Relaxed structures: ZrIr2Ni

In ZrIr2Ni, every Ni atom was replaced by Cu, Pd or Pt. Each began in the structure of ZrIr2Ni, and the atoms and the lattice relaxed within its symmetry.

ZrIr2Ni (P4/mmm), relaxed in BEEF-vdW (VASP):
{"group": "P4/mmm", "cell": {"a": 3.966, "c": 3.851}, "sites": [["Ir", "2e", 0, 0.5, 0.5], ["Ni", "1c", 0.5, 0.5, 0], ["Zr", "1a", 0, 0, 0]]}

ZrIr2Ni (P4/mmm), relaxed in r2SCAN+rVV10 (our DFT code):
{"group": "P4/mmm", "cell": {"a": 3.918, "c": 3.797}, "sites": [["Ir", "2e", 0, 0.5, 0.5], ["Ni", "1c", 0.5, 0.5, 0], ["Zr", "1a", 0, 0, 0]]}

ZrIr2Ni (P4/mmm), relaxed in HSE12s (our DFT code):
{"group": "P4/mmm", "cell": {"a": 3.918, "c": 3.767}, "sites": [["Ir", "2e", 0, 0.5, 0.5], ["Ni", "1c", 0.5, 0.5, 0], ["Zr", "1a", 0, 0, 0]]}

ZrIr2Ni (P4/mmm), relaxed in LDA (SIESTA):
{"group": "P4/mmm", "cell": {"a": 3.875, "c": 3.755}, "sites": [["Ir", "2e", 0, 0.5, 0.5], ["Ni", "1c", 0.5, 0.5, 0], ["Zr", "1a", 0, 0, 0]]}

ZrIr2Cu (P4/mmm), relaxed in BEEF-vdW (VASP):
{"group": "P4/mmm", "cell": {"a": 4.041, "c": 3.8}, "sites": [["Cu", "1c", 0.5, 0.5, 0], ["Ir", "2e", 0, 0.5, 0.5], ["Zr", "1a", 0, 0, 0]]}

ZrIr2Cu (P4/mmm), relaxed in r2SCAN+rVV10 (our DFT code):
{"group": "P4/mmm", "cell": {"a": 3.984, "c": 3.751}, "sites": [["Cu", "1c", 0.5, 0.5, 0], ["Ir", "2e", 0, 0.5, 0.5], ["Zr", "1a", 0, 0, 0]]}

ZrIr2Cu (P4/mmm), relaxed in HSE12s (our DFT code):
{"group": "P4/mmm", "cell": {"a": 3.999, "c": 3.725}, "sites": [["Cu", "1c", 0.5, 0.5, 0], ["Ir", "2e", 0, 0.5, 0.5], ["Zr", "1a", 0, 0, 0]]}

ZrIr2Pd (P4/mmm), relaxed in BEEF-vdW (VASP):
{"group": "P4/mmm", "cell": {"a": 4.034, "c": 3.951}, "sites": [["Ir", "2e", 0, 0.5, 0.5], ["Pd", "1c", 0.5, 0.5, 0], ["Zr", "1a", 0, 0, 0]]}

ZrIr2Pd (P4/mmm), relaxed in HSE12s (our DFT code):
{"group": "P4/mmm", "cell": {"a": 3.976, "c": 3.875}, "sites": [["Ir", "2e", 0, 0.5, 0.5], ["Pd", "1c", 0.5, 0.5, 0], ["Zr", "1a", 0, 0, 0]]}

ZrIr2Pt (P4/mmm), relaxed in BEEF-vdW (VASP):
{"group": "P4/mmm", "cell": {"a": 4.034, "c": 3.956}, "sites": [["Ir", "2e", 0, 0.5, 0.5], ["Pt", "1c", 0.5, 0.5, 0], ["Zr", "1a", 0, 0, 0]]}

ZrIr2Pt (P4/mmm), relaxed in r2SCAN+rVV10 (our DFT code):
{"group": "P4/mmm", "cell": {"a": 3.985, "c": 3.908}, "sites": [["Ir", "2e", 0, 0.5, 0.5], ["Pt", "1c", 0.5, 0.5, 0], ["Zr", "1a", 0, 0, 0]]}

ZrIr2Pt (P4/mmm), relaxed in HSE12s (our DFT code):
{"group": "P4/mmm", "cell": {"a": 3.98, "c": 3.881}, "sites": [["Ir", "2e", 0, 0.5, 0.5], ["Pt", "1c", 0.5, 0.5, 0], ["Zr", "1a", 0, 0, 0]]}

ZrIr2Pd (P4/mmm), held on the lattice of ZrIr2Ni, relaxed in r2SCAN (our DFT code):
{"group": "P4/mmm", "cell": {"a": 3.931, "c": 3.807}, "sites": [["Ir", "2e", 0, 0.5, 0.5], ["Pd", "1c", 0.5, 0.5, 0], ["Zr", "1a", 0, 0, 0]]}

ZrIr2Pd (P4/mmm), held on the lattice of ZrIr2Ni, relaxed in PBEsol (our DFT code):
{"group": "P4/mmm", "cell": {"a": 3.897, "c": 3.808}, "sites": [["Ir", "2e", 0, 0.5, 0.5], ["Pd", "1c", 0.5, 0.5, 0], ["Zr", "1a", 0, 0, 0]]}

ZrIr2Pd (P4/mmm), held on the lattice of ZrIr2Ni, relaxed in BEEF-vdW (VASP):
{"group": "P4/mmm", "cell": {"a": 3.966, "c": 3.851}, "sites": [["Ir", "2e", 0, 0.5, 0.5], ["Pd", "1c", 0.5, 0.5, 0], ["Zr", "1a", 0, 0, 0]]}

ZrIr2Pd (P4/mmm), held on the lattice of ZrIr2Ni, relaxed in r2SCAN+rVV10 (our DFT code):
{"group": "P4/mmm", "cell": {"a": 3.918, "c": 3.797}, "sites": [["Ir", "2e", 0, 0.5, 0.5], ["Pd", "1c", 0.5, 0.5, 0], ["Zr", "1a", 0, 0, 0]]}

ZrIr2Pd (P4/mmm), held on the lattice of ZrIr2Ni, relaxed in HSE06 (our DFT code):
{"group": "P4/mmm", "cell": {"a": 3.922, "c": 3.782}, "sites": [["Ir", "2e", 0, 0.5, 0.5], ["Pd", "1c", 0.5, 0.5, 0], ["Zr", "1a", 0, 0, 0]]}

ZrIr2Pd (P4/mmm), held on the lattice of ZrIr2Ni, relaxed in HSE12s (our DFT code):
{"group": "P4/mmm", "cell": {"a": 3.918, "c": 3.767}, "sites": [["Ir", "2e", 0, 0.5, 0.5], ["Pd", "1c", 0.5, 0.5, 0], ["Zr", "1a", 0, 0, 0]]}
